ZrFePd (Imma)

This crystal was derived from ScRuPd (Imma; itself made from ScIr2 by substitution) by replacing Ru by Fe, then replacing Sc by Zr.

We optimised the atoms and lattice with plane-wave PBE in VASP, keeping the symmetry. We then ran SCAN (VASP) on the result. For comparison we relaxed it with the machine-learned potential PET-OMat-S.

Computing times, on virtual CPUs of a shared server
Method | k-points | One run
PBE (VASP) | 10×10×10 | 2.8 min on 6 CPUs
SCAN (VASP) | 10×10×10 | 6.4 min on 8 CPUs
PET-OMat-S | n/a | under 1 s on 1 CPU
One run is the wall time to compute the 6-atom cell from scratch, at fixed geometry with those k-points, plus any analysis of its bands, orbitals and charges, which differs between methods.

The density of states is a broadened average over interpolated bands, and can be 20% or more from the value at the Fermi level itself. Bulk ZrFePd was computed with parallel spins. At its relaxed geometry under PBE, one antiparallel start ends about 190 meV per magnetic atom higher, and no other order was tried.

Property | PBE | PET-OMat-S | SCAN
Formation energy (eV/atom) | −0.343 | −0.362 | n/a
Spin moment per atom (μB) | 0.51 | n/a | 0.64
Volume per atom (Å³) | 16.16 | 16.26 | n/a
Bulk modulus (GPa) | n/a | 136 | n/a
Density of states at E_F (states/eV per atom) | 1.10 | n/a | 0.85

It has no band gap in PBE, and the states at the Fermi level are mainly Fe d and Zr d.

At 0 K, PET-OMat-S finds no imaginary vibration in a supercell of 48 atoms.

data_ZrFePd
_symmetry_space_group_name_H-M 'Imma'
_symmetry_Int_Tables_number 74
_cell_length_a 5.016
_cell_length_b 5.314
_cell_length_c 7.276
_cell_angle_alpha 90
_cell_angle_beta 90
_cell_angle_gamma 90
loop_
_atom_site_label
_atom_site_fract_x
_atom_site_fract_y
_atom_site_fract_z
Zr1 0 0.25 0.1162
Fe1 0.25 0.25 0.75
Pd1 0 0 0.5